Relaxed structures: ScNbO4

Hydrostatic pressure was applied to ScNbO4. The atoms and the lattice relaxed at each pressure.

ScNbO4 (P-4m2), at 5 GPa, relaxed in PBEsol (GPAW):
{"group": "P-4m2", "cell": {"a": 3.453, "c": 5.084}, "sites": [["Nb", "1a", 0, 0, 0], ["O", "2g", 0, 0.5, 0.1827], ["O", "2g", 0, 0.5, 0.7104], ["Sc", "1c", 0.5, 0.5, 0.5]]}

ScNbO4 (P-4m2), at 10 GPa, relaxed in PBEsol (GPAW):
{"group": "P-4m2", "cell": {"a": 3.434, "c": 5.028}, "sites": [["Nb", "1a", 0, 0, 0], ["O", "2g", 0, 0.5, 0.1874], ["O", "2g", 0, 0.5, 0.7132], ["Sc", "1c", 0.5, 0.5, 0.5]]}

ScNbO4 (P-4m2), at 20 GPa, relaxed in PBEsol (GPAW):
{"group": "P-4m2", "cell": {"a": 3.399, "c": 4.937}, "sites": [["Nb", "1a", 0, 0, 0], ["O", "2g", 0, 0.5, 0.1953], ["O", "2g", 0, 0.5, 0.718], ["Sc", "1c", 0.5, 0.5, 0.5]]}
